Relaxed structures: BaTe

Hydrostatic pressure was applied to BaTe. The atoms and the lattice relaxed at each pressure.

BaTe (Fm-3m), relaxed in PBEsol (GPAW):
{"group": "Fm-3m", "cell": {"a": 6.954}, "sites": [["Ba", "4a", 0, 0, 0], ["Te", "4b", 0, 0, 0.5]]}

BaTe (Fm-3m), at 0.5 GPa, relaxed in PBEsol (GPAW):
{"group": "Fm-3m", "cell": {"a": 6.919}, "sites": [["Ba", "4a", 0, 0, 0], ["Te", "4b", 0, 0, 0.5]]}

BaTe (Fm-3m), at 0.5 GPa, relaxed in r2SCAN (VASP):
{"group": "Fm-3m", "cell": {"a": 7.026}, "sites": [["Ba", "4a", 0, 0, 0], ["Te", "4b", 0, 0, 0.5]]}

BaTe (Fm-3m), at 1 GPa, relaxed in PBEsol (GPAW):
{"group": "Fm-3m", "cell": {"a": 6.886}, "sites": [["Ba", "4a", 0, 0, 0], ["Te", "4b", 0, 0, 0.5]]}

BaTe (Fm-3m), at 1 GPa, relaxed in r2SCAN (VASP):
{"group": "Fm-3m", "cell": {"a": 6.992}, "sites": [["Ba", "4a", 0, 0, 0], ["Te", "4b", 0, 0, 0.5]]}

BaTe (Fm-3m), at 2 GPa, relaxed in PBEsol (GPAW):
{"group": "Fm-3m", "cell": {"a": 6.827}, "sites": [["Ba", "4a", 0, 0, 0], ["Te", "4b", 0, 0, 0.5]]}

BaTe (Fm-3m), at 2 GPa, relaxed in r2SCAN (VASP):
{"group": "Fm-3m", "cell": {"a": 6.929}, "sites": [["Ba", "4a", 0, 0, 0], ["Te", "4b", 0, 0, 0.5]]}
